Relaxed structures: MgBePb2P4

In MgBePb2P4, a fraction x of the Pb atoms was replaced by Ge. Every composition used one cell of 8 atoms with 2 of these sites, and the atoms and the lattice relaxed.

MgBePb2P4 (I-4), relaxed in SG4 (VASP):
{"group": "I-4", "cell": {"a": 5.629, "c": 11.588}, "sites": [["Be", "2d", 0, 0.5, 0.75], ["Mg", "2a", 0, 0, 0], ["P", "8g", 0.2072, 0.7227, 0.8645], ["Pb", "2b", 0, 0, 0.5], ["Pb", "2c", 0, 0.5, 0.25]]}

MgBePb2P4 (I-4), relaxed in LDA (GPAW):
{"group": "I-4", "cell": {"a": 5.599, "c": 11.503}, "sites": [["Be", "2d", 0, 0.5, 0.75], ["Mg", "2a", 0, 0, 0], ["P", "8g", 0.2079, 0.7234, 0.8647], ["Pb", "2b", 0, 0, 0.5], ["Pb", "2c", 0, 0.5, 0.25]]}

MgBePbGeP4 (I-4), relaxed in PBEsol (VASP):
{"group": "I-4", "cell": {"a": 5.58, "c": 10.894}, "sites": [["Be", "2d", 0, 0.5, 0.75], ["Ge", "2b", 0, 0, 0.5], ["Mg", "2a", 0, 0, 0], ["P", "8g", 0.2016, 0.2709, 0.6262], ["Pb", "2c", 0, 0.5, 0.25]]}

MgBePbGeP4 (I-4), relaxed in SG4 (VASP):
{"group": "I-4", "cell": {"a": 5.564, "c": 10.85}, "sites": [["Be", "2d", 0, 0.5, 0.75], ["Ge", "2b", 0, 0, 0.5], ["Mg", "2a", 0, 0, 0], ["P", "8g", 0.2009, 0.2713, 0.6263], ["Pb", "2c", 0, 0.5, 0.25]]}

MgBePbGeP4 (I-4), relaxed in LDA (GPAW):
{"group": "I-4", "cell": {"a": 5.534, "c": 10.82}, "sites": [["Be", "2d", 0, 0.5, 0.75], ["Ge", "2b", 0, 0, 0.5], ["Mg", "2a", 0, 0, 0], ["P", "8g", 0.2028, 0.2717, 0.6266], ["Pb", "2c", 0, 0.5, 0.25]]}

MgBePbGeP4 (I-4), relaxed in HSE06 (VASP):
{"group": "I-4", "cell": {"a": 5.587, "c": 10.899}, "sites": [["Be", "2d", 0, 0.5, 0.75], ["Ge", "2b", 0, 0, 0.5], ["Mg", "2a", 0, 0, 0], ["P", "8g", 0.2039, 0.2679, 0.6263], ["Pb", "2c", 0, 0.5, 0.25]]}

MgBeGe2P4 (I-4), relaxed in SG4 (VASP):
{"group": "I-4", "cell": {"a": 5.388, "c": 10.66}, "sites": [["Be", "2d", 0, 0.5, 0.75], ["Ge", "2b", 0, 0, 0.5], ["Ge", "2c", 0, 0.5, 0.25], ["Mg", "2a", 0, 0, 0], ["P", "8g", 0.2255, 0.2503, 0.6351]]}
